Relaxed structures: NbWGeSi3

One point defect at a time was put into NbWGeSi3: Si-on-Nb antisite; W vacancy. The perfect cell has 24 atoms. Its lattice was held, and the atoms relaxed.

NbWGeSi3 (P4mm), relaxed in r2SCAN (our DFT code):
{"group": "P4mm", "cell": {"a": 3.261, "c": 8.109}, "sites": [["Ge", "1a", 0, 0, 0.3305], ["Nb", "1b", 0.5, 0.5, 0.505], ["Si", "1a", 0, 0, 0.6748], ["Si", "1b", 0.5, 0.5, 0.1557], ["Si", "1b", 0.5, 0.5, 0.8367], ["W", "1a", 0, 0, 0.9973]]}

NbWGeSi3 (P4mm), relaxed in vdW-DF3-opt1 (Quantum ESPRESSO):
{"group": "P4mm", "cell": {"a": 3.263, "c": 8.132}, "sites": [["Ge", "1b", 0.5, 0.5, 0.3316], ["Nb", "1a", 0, 0, 0.5046], ["Si", "1a", 0, 0, 0.1564], ["Si", "1a", 0, 0, 0.8364], ["Si", "1b", 0.5, 0.5, 0.6737], ["W", "1b", 0.5, 0.5, 0.9972]]}

A neutral Si-on-Nb antisite in NbWGeSi3 (P4mm), 24-atom cell, relaxed in r2SCAN (our DFT code):
{"group": "I4mm", "cell": {"a": 6.522, "c": 16.218}, "sites": [["Ge", "8c", 0.2454, 0.2454, 0.5868], ["Nb", "2a", 0, 0, 0.9996], ["Nb", "4b", 0, 0.5, 0.4981], ["Si", "2a", 0, 0, 0.1708], ["Si", "2a", 0, 0, 0.3256], ["Si", "2a", 0, 0, 0.4728], ["Si", "2a", 0, 0, 0.6765], ["Si", "2a", 0, 0, 0.8321], ["Si", "4b", 0, 0.5, 0.174], ["Si", "4b", 0, 0.5, 0.3341], ["Si", "8c", 0.2417, 0.2417, 0.9124], ["W", "8c", 0.2497, 0.2497, 0.2534]]}

A neutral Si-on-Nb antisite in NbWGeSi3 (P4mm), 24-atom cell, relaxed in PBEsol (our DFT code):
{"group": "I4mm", "cell": {"a": 6.494, "c": 16.207}, "sites": [["Ge", "8c", 0.2463, 0.2463, 0.5863], ["Nb", "2a", 0, 0, 0.9994], ["Nb", "4b", 0, 0.5, 0.498], ["Si", "2a", 0, 0, 0.1706], ["Si", "2a", 0, 0, 0.3271], ["Si", "2a", 0, 0, 0.4771], ["Si", "2a", 0, 0, 0.6757], ["Si", "2a", 0, 0, 0.8321], ["Si", "4b", 0, 0.5, 0.173], ["Si", "4b", 0, 0.5, 0.334], ["Si", "8c", 0.2424, 0.2424, 0.9126], ["W", "8c", 0.2495, 0.2495, 0.2531]]}

A neutral Si-on-Nb antisite in NbWGeSi3 (P4mm), 24-atom cell, relaxed in vdW-DF3-opt1 (Quantum ESPRESSO):
{"group": "I4mm", "cell": {"a": 6.526, "c": 16.265}, "sites": [["Ge", "8c", 0.2464, 0.2464, 0.5863], ["Nb", "2a", 0, 0, 0.9996], ["Nb", "4b", 0, 0.5, 0.4982], ["Si", "2a", 0, 0, 0.1705], ["Si", "2a", 0, 0, 0.3262], ["Si", "2a", 0, 0, 0.4754], ["Si", "2a", 0, 0, 0.6759], ["Si", "2a", 0, 0, 0.8319], ["Si", "4b", 0, 0.5, 0.1734], ["Si", "4b", 0, 0.5, 0.3341], ["Si", "8c", 0.2418, 0.2418, 0.9127], ["W", "8c", 0.2495, 0.2495, 0.2533]]}

A neutral W vacancy in NbWGeSi3 (P4mm), 24-atom cell, relaxed in r2SCAN (our DFT code):
{"group": "I4mm", "cell": {"a": 6.522, "c": 16.218}, "sites": [["Ge", "2a", 0, 0, 0.3369], ["Ge", "2a", 0, 0, 0.8361], ["Ge", "4b", 0, 0.5, 0.3349], ["Nb", "8c", 0.25, 0.25, 0.747], ["Si", "2a", 0, 0, 0.1647], ["Si", "2a", 0, 0, 0.6608], ["Si", "4b", 0, 0.5, 0.1614], ["Si", "8c", 0.2464, 0.2464, 0.9243], ["Si", "8c", 0.2485, 0.2485, 0.08], ["W", "2a", 0, 0, 0.501], ["W", "4b", 0, 0.5, 0.0008]]}

A neutral W vacancy in NbWGeSi3 (P4mm), 24-atom cell, relaxed in PBEsol (our DFT code):
{"group": "I4mm", "cell": {"a": 6.494, "c": 16.207}, "sites": [["Ge", "2a", 0, 0, 0.3368], ["Ge", "2a", 0, 0, 0.8353], ["Ge", "4b", 0, 0.5, 0.3347], ["Nb", "8c", 0.2499, 0.2499, 0.2471], ["Si", "2a", 0, 0, 0.165], ["Si", "2a", 0, 0, 0.6611], ["Si", "4b", 0, 0.5, 0.1619], ["Si", "8c", 0.2455, 0.2455, 0.9238], ["Si", "8c", 0.2473, 0.2473, 0.0801], ["W", "2a", 0, 0, 0.5011], ["W", "4b", 0, 0.5, 0.0009]]}

A neutral W vacancy in NbWGeSi3 (P4mm), 24-atom cell, relaxed in vdW-DF3-opt1 (Quantum ESPRESSO):
{"group": "I4mm", "cell": {"a": 6.526, "c": 16.265}, "sites": [["Ge", "2a", 0, 0, 0.3365], ["Ge", "2a", 0, 0, 0.8351], ["Ge", "4b", 0, 0.5, 0.3342], ["Nb", "8c", 0.25, 0.25, 0.2472], ["Si", "2a", 0, 0, 0.1652], ["Si", "2a", 0, 0, 0.6613], ["Si", "4b", 0, 0.5, 0.1621], ["Si", "8c", 0.2456, 0.2456, 0.924], ["Si", "8c", 0.2476, 0.2476, 0.08], ["W", "2a", 0, 0, 0.5012], ["W", "4b", 0, 0.5, 0.0009]]}
